Relaxed structures: C4N5S3

Hydrostatic pressure was applied to C4N5S3. The atoms and the lattice relaxed at each pressure.

C4N5S3 (P-1), relaxed in r2SCAN+D3(BJ)-ATM:
{"group": "P-1", "cell": {"a": 4.174, "b": 8.434, "c": 9.951, "alpha": 69.81, "beta": 88.77, "gamma": 86.75}, "sites": [["C", "2i", 0.191, 0.7853, 0.6692], ["C", "2i", 0.3125, 0.6611, 0.8002], ["C", "2i", 0.4216, 0.1401, 0.1543], ["C", "2i", 0.4505, 0.9852, 0.7153], ["N", "2i", 0.0351, 0.4956, 0.3163], ["N", "2i", 0.2294, 0.0762, 0.0826], ["N", "2i", 0.2563, 0.9468, 0.6261], ["N", "2i", 0.454, 0.8593, 0.3067], ["N", "2i", 0.4925, 0.3042, 0.1116], ["S", "2i", 0.0453, 0.3006, 0.4255], ["S", "2i", 0.1765, 0.4628, 0.828], ["S", "2i", 0.2232, 0.8744, 0.1736]]}

C4N5S3 (P-1), at 1 GPa, relaxed in r2SCAN+D3(BJ):
{"group": "P-1", "cell": {"a": 4.075, "b": 8.271, "c": 9.74, "alpha": 70.22, "beta": 87.97, "gamma": 85.47}, "sites": [["C", "2i", 0.191, 0.7836, 0.667], ["C", "2i", 0.3105, 0.6579, 0.8014], ["C", "2i", 0.4198, 0.1408, 0.1527], ["C", "2i", 0.4527, 0.9861, 0.7138], ["N", "2i", 0.0382, 0.5001, 0.3178], ["N", "2i", 0.2252, 0.0762, 0.0799], ["N", "2i", 0.2576, 0.9472, 0.6228], ["N", "2i", 0.4501, 0.8563, 0.3089], ["N", "2i", 0.4936, 0.3068, 0.1084], ["S", "2i", 0.0443, 0.3032, 0.4304], ["S", "2i", 0.1708, 0.4577, 0.8305], ["S", "2i", 0.2186, 0.8715, 0.1729]]}

C4N5S3 (P-1), at 1 GPa, relaxed in rVV10:
{"group": "P-1", "cell": {"a": 4.09, "b": 8.286, "c": 9.791, "alpha": 70.02, "beta": 88.28, "gamma": 84.91}, "sites": [["C", "2i", 0.1965, 0.7839, 0.6658], ["C", "2i", 0.3159, 0.6575, 0.8012], ["C", "2i", 0.4157, 0.1403, 0.1522], ["C", "2i", 0.4562, 0.9876, 0.713], ["N", "2i", 0.032, 0.5014, 0.3195], ["N", "2i", 0.2219, 0.0766, 0.0781], ["N", "2i", 0.2615, 0.9487, 0.6211], ["N", "2i", 0.4484, 0.8537, 0.3108], ["N", "2i", 0.4891, 0.3075, 0.1076], ["S", "2i", 0.0378, 0.302, 0.4341], ["S", "2i", 0.1773, 0.4553, 0.8316], ["S", "2i", 0.2154, 0.8685, 0.1725]]}

C4N5S3 (P-1), at 1 GPa, relaxed in r2SCAN+D3(BJ)-ATM:
{"group": "P-1", "cell": {"a": 4.089, "b": 8.292, "c": 9.769, "alpha": 70.16, "beta": 88.07, "gamma": 85.65}, "sites": [["C", "2i", 0.1911, 0.7838, 0.6673], ["C", "2i", 0.311, 0.6583, 0.8012], ["C", "2i", 0.4201, 0.1407, 0.153], ["C", "2i", 0.4523, 0.986, 0.714], ["N", "2i", 0.0372, 0.4995, 0.3176], ["N", "2i", 0.226, 0.0761, 0.0803], ["N", "2i", 0.2574, 0.9473, 0.6232], ["N", "2i", 0.451, 0.8566, 0.3085], ["N", "2i", 0.4933, 0.3065, 0.109], ["S", "2i", 0.0442, 0.3028, 0.4297], ["S", "2i", 0.1721, 0.4583, 0.83], ["S", "2i", 0.2196, 0.8718, 0.173]]}

C4N5S3 (P-1), at 1 GPa, relaxed in HSE06+D3(BJ):
{"group": "P-1", "cell": {"a": 4.048, "b": 8.266, "c": 9.791, "alpha": 69.98, "beta": 88.47, "gamma": 85.66}, "sites": [["C", "2i", 0.1923, 0.7839, 0.667], ["C", "2i", 0.3129, 0.6581, 0.8012], ["C", "2i", 0.4186, 0.1403, 0.1526], ["C", "2i", 0.4533, 0.9863, 0.7142], ["N", "2i", 0.0358, 0.4989, 0.3177], ["N", "2i", 0.2252, 0.075, 0.0804], ["N", "2i", 0.2587, 0.9472, 0.6231], ["N", "2i", 0.4492, 0.8567, 0.3079], ["N", "2i", 0.4911, 0.3065, 0.109], ["S", "2i", 0.0434, 0.3029, 0.4297], ["S", "2i", 0.1738, 0.4585, 0.8293], ["S", "2i", 0.218, 0.8715, 0.1728]]}

C4N5S3 (P-1), at 2 GPa, relaxed in r2SCAN+D3(BJ):
{"group": "P-1", "cell": {"a": 4.016, "b": 8.182, "c": 9.624, "alpha": 70.38, "beta": 87.49, "gamma": 84.73}, "sites": [["C", "2i", 0.1912, 0.7828, 0.6659], ["C", "2i", 0.3099, 0.6562, 0.8021], ["C", "2i", 0.4184, 0.1411, 0.1519], ["C", "2i", 0.4536, 0.9868, 0.7131], ["N", "2i", 0.0391, 0.5024, 0.3187], ["N", "2i", 0.2224, 0.0762, 0.0785], ["N", "2i", 0.2578, 0.9479, 0.6211], ["N", "2i", 0.4488, 0.8543, 0.3099], ["N", "2i", 0.4936, 0.3083, 0.1067], ["S", "2i", 0.0429, 0.3044, 0.4331], ["S", "2i", 0.1683, 0.4548, 0.8319], ["S", "2i", 0.2164, 0.8696, 0.1725]]}

C4N5S3 (P-1), at 2 GPa, relaxed in rVV10:
{"group": "P-1", "cell": {"a": 4.033, "b": 8.207, "c": 9.688, "alpha": 70.2, "beta": 87.81, "gamma": 84.23}, "sites": [["C", "2i", 0.1966, 0.783, 0.6648], ["C", "2i", 0.3151, 0.656, 0.8018], ["C", "2i", 0.4147, 0.1406, 0.1515], ["C", "2i", 0.457, 0.9881, 0.7124], ["N", "2i", 0.0334, 0.5034, 0.3203], ["N", "2i", 0.2196, 0.0766, 0.0769], ["N", "2i", 0.2617, 0.949, 0.6196], ["N", "2i", 0.4472, 0.8521, 0.3117], ["N", "2i", 0.4894, 0.3088, 0.106], ["S", "2i", 0.0363, 0.3034, 0.4366], ["S", "2i", 0.1743, 0.4529, 0.8329], ["S", "2i", 0.2136, 0.8669, 0.1721]]}

C4N5S3 (P-1), at 2 GPa, relaxed in r2SCAN+D3(BJ)-ATM:
{"group": "P-1", "cell": {"a": 4.027, "b": 8.199, "c": 9.651, "alpha": 70.31, "beta": 87.58, "gamma": 84.89}, "sites": [["C", "2i", 0.1913, 0.783, 0.6661], ["C", "2i", 0.3102, 0.6566, 0.8019], ["C", "2i", 0.4188, 0.141, 0.1521], ["C", "2i", 0.4533, 0.9868, 0.7132], ["N", "2i", 0.0385, 0.502, 0.3185], ["N", "2i", 0.2232, 0.0761, 0.0789], ["N", "2i", 0.2577, 0.9479, 0.6214], ["N", "2i", 0.4494, 0.8545, 0.3097], ["N", "2i", 0.4934, 0.308, 0.1071], ["S", "2i", 0.043, 0.3041, 0.4325], ["S", "2i", 0.1693, 0.4553, 0.8316], ["S", "2i", 0.2172, 0.8699, 0.1726]]}

C4N5S3 (P-1), at 2 GPa, relaxed in HSE06+D3(BJ):
{"group": "P-1", "cell": {"a": 3.989, "b": 8.166, "c": 9.658, "alpha": 70.17, "beta": 87.93, "gamma": 84.88}, "sites": [["C", "2i", 0.1922, 0.783, 0.6658], ["C", "2i", 0.3122, 0.6562, 0.802], ["C", "2i", 0.4172, 0.1407, 0.1517], ["C", "2i", 0.4543, 0.9872, 0.7134], ["N", "2i", 0.0369, 0.5015, 0.3187], ["N", "2i", 0.2221, 0.075, 0.0789], ["N", "2i", 0.2588, 0.9479, 0.6214], ["N", "2i", 0.4477, 0.8545, 0.309], ["N", "2i", 0.4911, 0.3081, 0.107], ["S", "2i", 0.0426, 0.3042, 0.4325], ["S", "2i", 0.1711, 0.4553, 0.8308], ["S", "2i", 0.2155, 0.8695, 0.1723]]}

C4N5S3 (P-1), at 4 GPa, relaxed in r2SCAN+D3(BJ):
{"group": "P-1", "cell": {"a": 3.928, "b": 8.061, "c": 9.467, "alpha": 70.49, "beta": 86.79, "gamma": 83.7}, "sites": [["C", "2i", 0.1912, 0.782, 0.6643], ["C", "2i", 0.3088, 0.654, 0.8032], ["C", "2i", 0.4165, 0.1415, 0.1506], ["C", "2i", 0.4549, 0.9881, 0.712], ["N", "2i", 0.0408, 0.5052, 0.3197], ["N", "2i", 0.2183, 0.0761, 0.0766], ["N", "2i", 0.2579, 0.9491, 0.6187], ["N", "2i", 0.4468, 0.8513, 0.3115], ["N", "2i", 0.4939, 0.3102, 0.104], ["S", "2i", 0.0411, 0.3058, 0.437], ["S", "2i", 0.1647, 0.451, 0.8341], ["S", "2i", 0.2134, 0.8669, 0.1718]]}

C4N5S3 (P-1), at 4 GPa, relaxed in rVV10:
{"group": "P-1", "cell": {"a": 3.947, "b": 8.102, "c": 9.534, "alpha": 70.33, "beta": 87.05, "gamma": 83.35}, "sites": [["C", "2i", 0.1962, 0.782, 0.6635], ["C", "2i", 0.3137, 0.6538, 0.8027], ["C", "2i", 0.4131, 0.1412, 0.1505], ["C", "2i", 0.4576, 0.9889, 0.7116], ["N", "2i", 0.0358, 0.506, 0.3212], ["N", "2i", 0.2157, 0.0767, 0.0753], ["N", "2i", 0.2609, 0.9498, 0.6177], ["N", "2i", 0.4462, 0.8498, 0.3128], ["N", "2i", 0.4899, 0.3106, 0.1037], ["S", "2i", 0.0348, 0.3049, 0.44], ["S", "2i", 0.1701, 0.4496, 0.8349], ["S", "2i", 0.2112, 0.8647, 0.1714]]}

C4N5S3 (P-1), at 4 GPa, relaxed in r2SCAN+D3(BJ)-ATM:
{"group": "P-1", "cell": {"a": 3.937, "b": 8.075, "c": 9.485, "alpha": 70.44, "beta": 86.84, "gamma": 83.87}, "sites": [["C", "2i", 0.1911, 0.7821, 0.6646], ["C", "2i", 0.3091, 0.6542, 0.803], ["C", "2i", 0.4167, 0.1414, 0.1508], ["C", "2i", 0.4545, 0.9881, 0.7122], ["N", "2i", 0.0405, 0.505, 0.3195], ["N", "2i", 0.2188, 0.0761, 0.0769], ["N", "2i", 0.2576, 0.9491, 0.619], ["N", "2i", 0.4475, 0.8514, 0.3112], ["N", "2i", 0.4936, 0.3101, 0.1044], ["S", "2i", 0.0416, 0.3055, 0.4364], ["S", "2i", 0.1654, 0.4513, 0.8338], ["S", "2i", 0.214, 0.8671, 0.1718]]}

C4N5S3 (P-1), at 4 GPa, relaxed in HSE06+D3(BJ):
{"group": "P-1", "cell": {"a": 3.901, "b": 8.036, "c": 9.472, "alpha": 70.33, "beta": 87.12, "gamma": 83.84}, "sites": [["C", "2i", 0.1917, 0.7821, 0.6643], ["C", "2i", 0.3108, 0.6536, 0.8032], ["C", "2i", 0.4153, 0.1412, 0.1503], ["C", "2i", 0.4552, 0.9885, 0.7124], ["N", "2i", 0.0393, 0.5047, 0.3197], ["N", "2i", 0.2177, 0.0751, 0.0768], ["N", "2i", 0.2583, 0.9491, 0.619], ["N", "2i", 0.4458, 0.8512, 0.3105], ["N", "2i", 0.4913, 0.3103, 0.1042], ["S", "2i", 0.0417, 0.3057, 0.4364], ["S", "2i", 0.1667, 0.451, 0.8331], ["S", "2i", 0.2122, 0.8666, 0.1716]]}
